Relaxed structures: Mg2SiO4

In Mg2SiO4, a fraction x of the Mg atoms was replaced by Zn. Every composition used one cell of 14 atoms with 4 of these sites, and the atoms and the lattice relaxed.

Mg2SiO4 (Cmc21), relaxed in OFR2 (VASP):
{"group": "Cmc2_1", "cell": {"a": 2.766, "b": 9.368, "c": 9.365}, "sites": [["Mg", "4a", 0, 0.1096, 0.0005], ["Mg", "4a", 0, 0.3615, 0.8313], ["O", "4a", 0, 0.0056, 0.7472], ["O", "4a", 0, 0.2491, 0.6389], ["O", "4a", 0, 0.2941, 0.3592], ["O", "4a", 0, 0.4554, 0.0217], ["Si", "4a", 0, 0.3729, 0.1859]]}

Mg2SiO4 (Cmc21), relaxed in r2SCAN+D4 (our DFT code):
{"group": "Cmc2_1", "cell": {"a": 2.758, "b": 9.347, "c": 9.343}, "sites": [["Mg", "4a", 0, 0.1095, 0.0006], ["Mg", "4a", 0, 0.3615, 0.8313], ["O", "4a", 0, 0.0059, 0.7471], ["O", "4a", 0, 0.2482, 0.6391], ["O", "4a", 0, 0.2944, 0.3584], ["O", "4a", 0, 0.4548, 0.0224], ["Si", "4a", 0, 0.373, 0.1859]]}

Mg2SiO4 (Cmc21), relaxed in LC-ωPBE (our DFT code):
{"group": "Cmc2_1", "cell": {"a": 2.756, "b": 9.361, "c": 9.353}, "sites": [["Mg", "4a", 0, 0.1094, 0.0007], ["Mg", "4a", 0, 0.3614, 0.8312], ["O", "4a", 0, 0.0066, 0.7467], ["O", "4a", 0, 0.2474, 0.6393], ["O", "4a", 0, 0.2949, 0.3579], ["O", "4a", 0, 0.4545, 0.0228], ["Si", "4a", 0, 0.373, 0.1861]]}

Mg3ZnSi2O8 (Cm), relaxed in PBEsol (our DFT code):
{"group": "Cm", "cell": {"a": 9.427, "b": 2.77, "c": 9.434, "beta": 90.04}, "sites": [["Mg", "2a", 0.1393, 0.5, 0.6694], ["Mg", "2a", 0.3612, 0, 0.1682], ["Mg", "2a", 0.3917, 0.5, 0.5008], ["O", "2a", 0.0043, 0, 0.2561], ["O", "2a", 0.0453, 0.5, 0.4789], ["O", "2a", 0.2051, 0.5, 0.1431], ["O", "2a", 0.2467, 0, 0.3601], ["O", "2a", 0.2561, 0.5, 0.858], ["O", "2a", 0.2944, 0, 0.6395], ["O", "2a", 0.4552, 0, 0.9765], ["O", "2a", 0.4936, 0.5, 0.7495], ["Si", "2a", 0.1258, 0.5, 0.3163], ["Si", "2a", 0.3734, 0, 0.811], ["Zn", "2a", 0.108, 0, 0.0031]]}

Mg3ZnSi2O8 (Cm), relaxed in r2SCAN (our DFT code):
{"group": "Cm", "cell": {"a": 9.402, "b": 2.764, "c": 9.422, "beta": 90.03}, "sites": [["Mg", "2a", 0.1391, 0.5, 0.6692], ["Mg", "2a", 0.3614, 0, 0.1686], ["Mg", "2a", 0.3915, 0.5, 0.5011], ["O", "2a", 0.0048, 0, 0.2557], ["O", "2a", 0.0453, 0.5, 0.4784], ["O", "2a", 0.2057, 0.5, 0.1435], ["O", "2a", 0.2465, 0, 0.3602], ["O", "2a", 0.2561, 0.5, 0.8576], ["O", "2a", 0.2942, 0, 0.6398], ["O", "2a", 0.4545, 0, 0.9763], ["O", "2a", 0.4935, 0.5, 0.7497], ["Si", "2a", 0.1261, 0.5, 0.3163], ["Si", "2a", 0.3732, 0, 0.8111], ["Zn", "2a", 0.1082, 0, 0.003]]}

Mg3ZnSi2O8 (Cm), relaxed in r2SCAN+D4 (our DFT code):
{"group": "Cm", "cell": {"a": 9.37, "b": 2.757, "c": 9.398, "beta": 90.02}, "sites": [["Mg", "2a", 0.1388, 0.5, 0.6691], ["Mg", "2a", 0.3617, 0, 0.1686], ["Mg", "2a", 0.391, 0.5, 0.5005], ["O", "2a", 0.0048, 0, 0.2558], ["O", "2a", 0.0453, 0.5, 0.4786], ["O", "2a", 0.206, 0.5, 0.1435], ["O", "2a", 0.2471, 0, 0.3605], ["O", "2a", 0.2554, 0.5, 0.8579], ["O", "2a", 0.294, 0, 0.6397], ["O", "2a", 0.4543, 0, 0.9766], ["O", "2a", 0.4936, 0.5, 0.7499], ["Si", "2a", 0.1262, 0.5, 0.3163], ["Si", "2a", 0.3731, 0, 0.8112], ["Zn", "2a", 0.1087, 0, 0.0024]]}

MgZnSiO4 (Cmc21), unstable to distortion according to a learned potential, relaxed in PBEsol (our DFT code):
{"group": "Cmc2_1", "cell": {"a": 2.767, "b": 9.454, "c": 9.494}, "sites": [["Mg", "4a", 0, 0.3606, 0.8311], ["O", "4a", 0, 0.0045, 0.747], ["O", "4a", 0, 0.2426, 0.6431], ["O", "4a", 0, 0.2947, 0.359], ["O", "4a", 0, 0.4546, 0.0221], ["Si", "4a", 0, 0.3747, 0.1867], ["Zn", "4a", 0, 0.1072, 0.9957]]}

MgZnSiO4 (Cmc21), unstable to distortion according to a learned potential, relaxed in r2SCAN (our DFT code):
{"group": "Cmc2_1", "cell": {"a": 2.762, "b": 9.431, "c": 9.482}, "sites": [["Mg", "4a", 0, 0.3608, 0.8309], ["O", "4a", 0, 0.0049, 0.7472], ["O", "4a", 0, 0.2427, 0.6431], ["O", "4a", 0, 0.2943, 0.3585], ["O", "4a", 0, 0.4541, 0.0225], ["Si", "4a", 0, 0.3743, 0.1866], ["Zn", "4a", 0, 0.1074, 0.9958]]}

MgZnSiO4 (Cmc21), unstable to distortion according to a learned potential, relaxed in OFR2 (VASP):
{"group": "Cmc2_1", "cell": {"a": 2.768, "b": 9.433, "c": 9.497}, "sites": [["Mg", "4a", 0, 0.3609, 0.8309], ["O", "4a", 0, 0.0043, 0.7471], ["O", "4a", 0, 0.2437, 0.6433], ["O", "4a", 0, 0.2937, 0.3592], ["O", "4a", 0, 0.4539, 0.0216], ["Si", "4a", 0, 0.3742, 0.1867], ["Zn", "4a", 0, 0.1075, 0.9959]]}

MgZnSiO4 (Cmc21), unstable to distortion according to a learned potential, relaxed in r2SCAN+D4 (our DFT code):
{"group": "Cmc2_1", "cell": {"a": 2.755, "b": 9.396, "c": 9.456}, "sites": [["Mg", "4a", 0, 0.3612, 0.831], ["O", "4a", 0, 0.005, 0.747], ["O", "4a", 0, 0.2435, 0.6428], ["O", "4a", 0, 0.2939, 0.3585], ["O", "4a", 0, 0.454, 0.0223], ["Si", "4a", 0, 0.3741, 0.1866], ["Zn", "4a", 0, 0.108, 0.9966]]}

MgZnSiO4 (Cmc21), unstable to distortion according to a learned potential, relaxed in LC-ωPBE (our DFT code):
{"group": "Cmc2_1", "cell": {"a": 2.75, "b": 9.405, "c": 9.458}, "sites": [["Mg", "4a", 0, 0.3609, 0.831], ["O", "4a", 0, 0.0055, 0.7469], ["O", "4a", 0, 0.2426, 0.6427], ["O", "4a", 0, 0.2948, 0.3584], ["O", "4a", 0, 0.4546, 0.0228], ["Si", "4a", 0, 0.3744, 0.1867], ["Zn", "4a", 0, 0.1078, 0.9962]]}

MgZn3Si2O8 (Cm), unstable to distortion according to a learned potential, relaxed in PBEsol (our DFT code):
{"group": "Cm", "cell": {"a": 9.507, "b": 2.763, "c": 9.505, "beta": 90.33}, "sites": [["Mg", "2a", 0.1409, 0.5, 0.3307], ["O", "2a", 0.0057, 0, 0.7402], ["O", "2a", 0.0472, 0.5, 0.5186], ["O", "2a", 0.1991, 0.5, 0.8598], ["O", "2a", 0.2431, 0, 0.643], ["O", "2a", 0.2584, 0.5, 0.1424], ["O", "2a", 0.2961, 0, 0.3588], ["O", "2a", 0.4556, 0, 0.0228], ["O", "2a", 0.4961, 0.5, 0.2455], ["Si", "2a", 0.1238, 0.5, 0.6845], ["Si", "2a", 0.3751, 0, 0.188], ["Zn", "2a", 0.1073, 0, 0.997], ["Zn", "2a", 0.3583, 0, 0.838], ["Zn", "2a", 0.3933, 0.5, 0.4999]]}

MgZn3Si2O8 (Cm), unstable to distortion according to a learned potential, relaxed in r2SCAN (our DFT code):
{"group": "Cm", "cell": {"a": 9.49, "b": 2.759, "c": 9.5, "beta": 90.23}, "sites": [["Mg", "2a", 0.1403, 0.5, 0.3306], ["O", "2a", 0.0065, 0, 0.7409], ["O", "2a", 0.0471, 0.5, 0.5193], ["O", "2a", 0.1999, 0.5, 0.8589], ["O", "2a", 0.2427, 0, 0.6425], ["O", "2a", 0.2586, 0.5, 0.1425], ["O", "2a", 0.2952, 0, 0.3582], ["O", "2a", 0.4557, 0, 0.0238], ["O", "2a", 0.4953, 0.5, 0.2464], ["Si", "2a", 0.1243, 0.5, 0.6843], ["Si", "2a", 0.3747, 0, 0.1882], ["Zn", "2a", 0.1077, 0, 0.9968], ["Zn", "2a", 0.359, 0, 0.8378], ["Zn", "2a", 0.3929, 0.5, 0.4993]]}

MgZn3Si2O8 (Cm), unstable to distortion according to a learned potential, relaxed in r2SCAN+D4 (our DFT code):
{"group": "Cm", "cell": {"a": 9.455, "b": 2.752, "c": 9.474, "beta": 90.22}, "sites": [["Mg", "2a", 0.14, 0.5, 0.3306], ["O", "2a", 0.0065, 0, 0.7408], ["O", "2a", 0.0471, 0.5, 0.519], ["O", "2a", 0.2001, 0.5, 0.8589], ["O", "2a", 0.2434, 0, 0.642], ["O", "2a", 0.2579, 0.5, 0.1421], ["O", "2a", 0.2948, 0, 0.3582], ["O", "2a", 0.4558, 0, 0.0238], ["O", "2a", 0.4954, 0.5, 0.2464], ["Si", "2a", 0.1244, 0.5, 0.6841], ["Si", "2a", 0.3746, 0, 0.1882], ["Zn", "2a", 0.1085, 0, 0.9976], ["Zn", "2a", 0.3595, 0, 0.8379], ["Zn", "2a", 0.3922, 0.5, 0.5]]}

Zn2SiO4 (Cmc21), unstable to distortion according to a learned potential, relaxed in PBEsol (our DFT code):
{"group": "Cmc2_1", "cell": {"a": 2.759, "b": 9.575, "c": 9.506}, "sites": [["O", "4a", 0, 0.005, 0.7381], ["O", "4a", 0, 0.242, 0.6426], ["O", "4a", 0, 0.303, 0.36], ["O", "4a", 0, 0.4534, 0.0187], ["Si", "4a", 0, 0.3768, 0.1859], ["Zn", "4a", 0, 0.1064, 0.0017], ["Zn", "4a", 0, 0.3558, 0.8377]]}

Zn2SiO4 (Cmc21), unstable to distortion according to a learned potential, relaxed in r2SCAN (our DFT code):
{"group": "Cmc2_1", "cell": {"a": 2.755, "b": 9.56, "c": 9.511}, "sites": [["O", "4a", 0, 0.0064, 0.74], ["O", "4a", 0, 0.2414, 0.6417], ["O", "4a", 0, 0.3011, 0.3588], ["O", "4a", 0, 0.4544, 0.0202], ["Si", "4a", 0, 0.3763, 0.1858], ["Zn", "4a", 0, 0.1074, 0.0005], ["Zn", "4a", 0, 0.3574, 0.8376]]}

Zn2SiO4 (Cmc21), unstable to distortion according to a learned potential, relaxed in OFR2 (VASP):
{"group": "Cmc2_1", "cell": {"a": 2.763, "b": 9.593, "c": 9.522}, "sites": [["O", "4a", 0, 0.0052, 0.7382], ["O", "4a", 0, 0.2421, 0.6425], ["O", "4a", 0, 0.3028, 0.36], ["O", "4a", 0, 0.4536, 0.0188], ["Si", "4a", 0, 0.3768, 0.1858], ["Zn", "4a", 0, 0.1067, 0.0018], ["Zn", "4a", 0, 0.356, 0.8377]]}

Zn2SiO4 (Cmc21), unstable to distortion according to a learned potential, relaxed in r2SCAN+D4 (our DFT code):
{"group": "Cmc2_1", "cell": {"a": 2.748, "b": 9.524, "c": 9.485}, "sites": [["O", "4a", 0, 0.0063, 0.74], ["O", "4a", 0, 0.2419, 0.6412], ["O", "4a", 0, 0.3008, 0.3587], ["O", "4a", 0, 0.4547, 0.0202], ["Si", "4a", 0, 0.3762, 0.1857], ["Zn", "4a", 0, 0.1083, 0.0013], ["Zn", "4a", 0, 0.3578, 0.8376]]}

Zn2SiO4 (Cmc21), unstable to distortion according to a learned potential, relaxed in LC-ωPBE (our DFT code):
{"group": "Cmc2_1", "cell": {"a": 2.741, "b": 9.504, "c": 9.484}, "sites": [["O", "4a", 0, 0.0069, 0.7405], ["O", "4a", 0, 0.2416, 0.6407], ["O", "4a", 0, 0.3001, 0.3581], ["O", "4a", 0, 0.4554, 0.0206], ["Si", "4a", 0, 0.3761, 0.1858], ["Zn", "4a", 0, 0.1088, 0.0011], ["Zn", "4a", 0, 0.3584, 0.838]]}
